HfTiTe4 (P-4m2)

HfTiTe4 was derived from HfTiS4 (P-4m2; itself made from HfO2 by substitution) by replacing S by Te.

Method
We optimised the atoms and lattice with plane-wave PBE in VASP, keeping the symmetry. For comparison we relaxed it with the machine-learned potential MACE-MPA-0.

Computing times, on virtual CPUs of a shared server
Method | k-points | One run
PBE (VASP) | 9×9×6 | 4.4 min on 1 CPU
r2SCAN+rVV10 (VASP) | 9×9×6 | 6.5 min on 2 CPUs
MACE-MPA-0 | n/a | under 1 s on 1 CPU
One run is the wall time to compute the 6-atom cell from scratch, at fixed geometry with those k-points, plus any analysis of its bands, orbitals and charges, which differs between methods.

A machine-learned potential finds that this structure, once disturbed, distorts and gains at least 224 meV per atom. The density of states is a broadened average over interpolated bands, and can be 20% or more from the value at the Fermi level itself.

Properties
Formation energy (eV/atom): PBE gives −0.403, MACE-MPA-0 gives −0.429
Volume per atom (Å³): PBE gives 28.90, MACE-MPA-0 gives 29.03
Density of states at E_F (states/eV per atom): PBE gives 0.15

It has no band gap in PBE, and the states at the Fermi level are mainly Ti d.

Stability
At 0 K, MACE-MPA-0 finds it unstable, with imaginary vibration at the zone centre (down to 44i cm⁻¹).

Structure
The crystal is tetragonal (P-4m2). Its primitive cell in extended XYZ format, in Å:
6
Lattice="4.9144 0 0 0 4.9144 0 0 0 7.1797" pbc="T T T"
Te 0 2.457 5.098
Te 2.457 0 5.755
Te 2.457 0 2.082
Te 0 2.457 1.425
Ti 0 0 0
Hf 2.457 2.457 3.59